Relaxed structures: TaP

Shear strain was applied to TaP between [100] and [001]. The strain is the decrease of the right angle between them, in hundredths of a radian. Only the atoms relaxed in the strained cells.

TaP (I41md), +1.12% shear strain between [100] and [001], relaxed in PBEsol (Quantum ESPRESSO):
{"group": "Cm", "cell": {"a": 11.724, "b": 3.308, "c": 3.308, "beta": 105.74}, "sites": [["P", "2a", 0.0834, 0.5, 0.0801], ["P", "2a", 0.3334, 0.5, 0.8344], ["Ta", "2a", 0.0006, 0, 0.4992], ["Ta", "2a", 0.2506, 0, 0.2543]]}

TaP (I41md), +1.12% shear strain between [100] and [001], relaxed in PBE (CP2K):
{"group": "Cm", "cell": {"a": 11.872, "b": 3.33, "c": 3.33, "beta": 105.65}, "sites": [["P", "2a", 0.0836, 0.5, 0.0805], ["P", "2a", 0.3336, 0.5, 0.8345], ["Ta", "2a", 0.0004, 0, 0.499], ["Ta", "2a", 0.2504, 0, 0.254]]}

TaP (I41md), +2.25% shear strain between [100] and [001], relaxed in PBEsol (Quantum ESPRESSO):
{"group": "Cm", "cell": {"a": 11.689, "b": 3.308, "c": 3.308, "beta": 105.15}, "sites": [["P", "2a", 0.0834, 0.5, 0.0768], ["P", "2a", 0.3333, 0.5, 0.8355], ["Ta", "2a", 0.0006, 0, 0.4977], ["Ta", "2a", 0.2506, 0, 0.2579]]}

TaP (I41md), +2.25% shear strain between [100] and [001], relaxed in PBE (CP2K):
{"group": "Cm", "cell": {"a": 11.837, "b": 3.33, "c": 3.33, "beta": 105.05}, "sites": [["P", "2a", 0.0836, 0.5, 0.0775], ["P", "2a", 0.3336, 0.5, 0.8355], ["Ta", "2a", 0.0004, 0, 0.4975], ["Ta", "2a", 0.2504, 0, 0.2575]]}

TaP (I41md), +3.38% shear strain between [100] and [001], relaxed in PBEsol (Quantum ESPRESSO):
{"group": "Cm", "cell": {"a": 11.654, "b": 3.308, "c": 3.308, "beta": 104.55}, "sites": [["P", "2a", 0.0835, 0.5, 0.0738], ["P", "2a", 0.3333, 0.5, 0.8368], ["Ta", "2a", 0.0006, 0, 0.4964], ["Ta", "2a", 0.2506, 0, 0.2611]]}

TaP (I41md), +3.38% shear strain between [100] and [001], relaxed in PBE (VASP):
{"group": "Cm", "cell": {"a": 11.793, "b": 3.336, "c": 3.337, "beta": 104.49}, "sites": [["P", "2a", 0.0836, 0.5, 0.0744], ["P", "2a", 0.3335, 0.5, 0.8366], ["Ta", "2a", 0.0005, 0, 0.4962], ["Ta", "2a", 0.2505, 0, 0.2607]]}

TaP (I41md), +3.38% shear strain between [100] and [001], relaxed in r2SCAN (VASP):
{"group": "Cm", "cell": {"a": 11.789, "b": 3.322, "c": 3.323, "beta": 104.43}, "sites": [["P", "2a", 0.1664, 0, 0.1637], ["P", "2a", 0.4163, 0, 0.9249], ["Ta", "2a", 0.2497, 0.5, 0.7396], ["Ta", "2a", 0.4997, 0.5, 0.5038]]}
